Relaxed structures: In2Ga3P2As3

Films of In2Ga3P2As3 with (010) faces were cut to different thicknesses. Each has the bulk's composition, and bare surfaces. Indices refer to the conventional cell of the ordered crystal (Imm2). On the tetragonal axes of the simpler crystal in which P and As aren't told apart, (010) is of the type {100}. The in-plane lattice was held at the bulk's, and all atoms relaxed.

In2Ga3P2As3 (Imm2), relaxed in PBEsol (VASP):
{"group": "Imm2", "cell": {"a": 4.043, "b": 4.064, "c": 28.85}, "sites": [["As", "2a", 0, 0, 0.3515], ["As", "2a", 0, 0, 0.5534], ["As", "2a", 0, 0, 0.7551], ["Ga", "2b", 0, 0.5, 0.3998], ["Ga", "2b", 0, 0.5, 0.6012], ["Ga", "2b", 0, 0.5, 0.8029], ["In", "2b", 0, 0.5, 0.1985], ["In", "2b", 0, 0.5, 0.997], ["P", "2a", 0, 0, 0.146], ["P", "2a", 0, 0, 0.9445]]}

The (010) surface of In2Ga3P2As3 (Imm2), 4.1 Å film, relaxed in PBEsol (VASP):
20
Lattice="4.0429 0 0 0 28.8503 0 0 0 15.032" pbc="T T F"
As 0 15.434 4.636
As 0 22.05 4.801
In 2.021 20.665 5.595
In 2.021 14.516 5.939
Ga 0 17.49 5.873
P 2.021 18.435 6.653
As 0 9.393 6.902
Ga 0 23.282 6.863
P 0 27.313 7.234
Ga 0 11.737 7.385
Ga 2.021 26.162 7.647
P 2.021 12.888 7.798
As 2.021 23.818 8.13
Ga 2.021 8.857 8.169
P 0 4.01 8.379
In 0 0.091 9.093
Ga 2.021 3.065 9.159
In 0 6.24 9.437
As 2.021 7.624 10.231
As 2.021 1.009 10.396

The (010) surface of In2Ga3P2As3 (Imm2), 6.1 Å film, relaxed in PBEsol (VASP):
30
Lattice="4.0429 0 0 0 28.8503 0 0 0 17.064" pbc="T T F"
As 0 16.052 6.24
As 0 21.806 6.241
P 0 4.219 6.276
As 0 10.222 6.289
P 0 27.209 6.281
In 2.021 14.58 6.846
In 2.021 20.326 6.843
Ga 2.021 3.135 6.886
Ga 2.021 9.005 6.915
Ga 2.021 26.123 6.883
As 2.021 1.315 8.532
In 0 5.476 8.532
As 2.021 7.168 8.532
Ga 0 11.324 8.532
P 2.021 12.676 8.532
Ga 0 17.063 8.532
P 2.021 18.425 8.532
Ga 0 22.816 8.532
As 2.021 24.294 8.532
In 0 28.483 8.532
Ga 2.021 9.005 10.149
Ga 2.021 3.135 10.178
In 2.021 14.58 10.218
In 2.021 20.326 10.221
Ga 2.021 26.123 10.181
P 0 4.219 10.788
As 0 10.222 10.775
As 0 16.052 10.824
As 0 21.806 10.823
P 0 27.209 10.783

The (010) surface of In2Ga3P2As3 (Imm2), 8.1 Å film, relaxed in PBEsol (VASP):
40
Lattice="4.0429 0 0 0 28.8503 0 0 0 19.096" pbc="T T F"
P 0 4.207 6.217
As 0 21.812 6.213
P 0 27.226 6.208
As 0 10.191 6.315
As 0 16.021 6.255
Ga 2.021 3.17 6.915
Ga 2.021 26.195 6.916
Ga 2.021 9.027 7.035
In 2.021 14.642 7.049
In 2.021 20.438 7.024
In 0 28.618 8.342
In 0 5.574 8.372
Ga 0 17.195 8.419
Ga 0 22.997 8.367
Ga 0 11.399 8.47
As 2.021 1.401 8.576
As 2.021 7.206 8.627
P 2.021 12.699 8.628
P 2.021 18.498 8.609
As 2.021 24.413 8.566
P 0 4.073 10.487
As 0 9.988 10.531
As 0 15.827 10.52
As 0 21.631 10.469
P 0 27.124 10.468
Ga 2.021 25.824 10.626
Ga 2.021 2.769 10.677
Ga 2.021 8.572 10.729
In 2.021 19.999 10.725
In 2.021 14.193 10.754
In 0 0.217 12.047
In 0 6.013 12.072
Ga 0 23.453 12.061
Ga 0 11.77 12.18
Ga 0 17.595 12.181
As 2.021 1.596 12.841
As 2.021 24.616 12.781
As 2.021 7.387 12.883
P 2.021 12.801 12.888
P 2.021 18.632 12.879
